Computed properties of Zn4BiTeSBr (I-4m2)

Zn4BiTeSBr was derived from Ca4BiTe2Br (I4/mmm) by replacing 50% of the Te by S in an ordered pattern, then replacing Ca by Zn.

Method
We optimised the atoms and lattice with plane-wave r2SCAN in our DFT code, keeping the symmetry. For comparison we relaxed it with the hybrid HSE06 (our DFT code), PBEsol (VASP) and the machine-learned potential MACE-MPA-0.

Computing times, on virtual CPUs of a shared AMD EPYC server
Method | k-points | One run
r2SCAN (our DFT code) | 8×8×8 | 1.8 min on 1 CPU
r2SCAN (GPAW) | 8×8×8 | not given
PBEsol (VASP) | 8×8×8 | not given
r2SCAN+SOC (our DFT code) | 8×8×8 | 1.8 min on 2 CPUs
HSE06 (our DFT code) | 8×8×8 | 65 s on 12 CPUs
HSE06 (VASP) | 4×4×4 | not given
MACE-MPA-0 | n/a | under 1 s on 1 CPU
One run is the wall time to compute the 8-atom cell from scratch, at fixed geometry with those k-points, plus any analysis of its bands, orbitals and charges, which differs between methods.

The cell's proportions changed by 26% as it relaxed. A machine-learned potential finds that this structure, once disturbed, distorts and gains at least 116 meV per atom. The formation energy's elemental references include the Br2 molecule and the S8 molecule. HSE06 tends to make a metal's bands too wide and its moments too large, so a GGA is often nearer to measurement. The density of states is a broadened average over interpolated bands, and can be 20% or more from the value at the Fermi level itself.

Properties
Property | r2SCAN | HSE06 | PBEsol | MACE-MPA-0
Formation energy (eV/atom) | −0.271 | −0.275 | −0.178 | −0.244
Volume per atom (Å³) | 23.32 | 23.73 | 22.71 | 23.80
Density of states at E_F (states/eV per atom) | 0.22 | 0.14 | 0.29 | n/a

It has no band gap in r2SCAN. It has none in HSE06 either.

Stability
At 0 K, MACE-MPA-0 finds it unstable, with imaginary vibration at the zone centre (down to 63i cm⁻¹).

Structure
Tetragonal, I-4m2 (No. 119), with a = 5.284 Å, c = 13.367 Å
Zn 4f (0, 1/2, 0.0680), 4e (0, 0, 0.2101)
Br 2b (0, 0, 1/2)
S 2c (0, 1/2, 1/4)
Te 2d (1/2, 0, 1/4)
Bi 2a (0, 0, 0)